Relaxed structures: VPt3

In VPt3, one V atom in 8 was replaced by Fe, Ta or W. All runs used one cell of 32 atoms, in which the atoms and the lattice relaxed.

Fe substituting for V in VPt3 (Pm-3m), 1 in 8, spin-polarized, relaxed in PBE:
{"group": "Pm-3m", "cell": {"a": 7.835}, "sites": [["Fe", "1a", 0, 0, 0], ["Pt", "12i", 0, 0.251, 0.251], ["Pt", "12j", 0.2499, 0.2499, 0.5], ["V", "1b", 0.5, 0.5, 0.5], ["V", "3c", 0, 0.5, 0.5], ["V", "3d", 0, 0, 0.5]]}

Ta substituting for V in VPt3 (Pm-3m), 1 in 8, spin-polarized, relaxed in PBE:
{"group": "Pm-3m", "cell": {"a": 7.863}, "sites": [["Pt", "12i", 0, 0.2505, 0.2505], ["Pt", "12j", 0.2503, 0.2503, 0.5], ["Ta", "1a", 0, 0, 0], ["V", "1b", 0.5, 0.5, 0.5], ["V", "3c", 0, 0.5, 0.5], ["V", "3d", 0, 0, 0.5]]}

W substituting for V in VPt3 (Pm-3m), 1 in 8, spin-polarized, relaxed in PBE:
{"group": "Pm-3m", "cell": {"a": 7.856}, "sites": [["Pt", "12i", 0, 0.2494, 0.2494], ["Pt", "12j", 0.2502, 0.2502, 0.5], ["V", "1b", 0.5, 0.5, 0.5], ["V", "3c", 0, 0.5, 0.5], ["V", "3d", 0, 0, 0.5], ["W", "1a", 0, 0, 0]]}
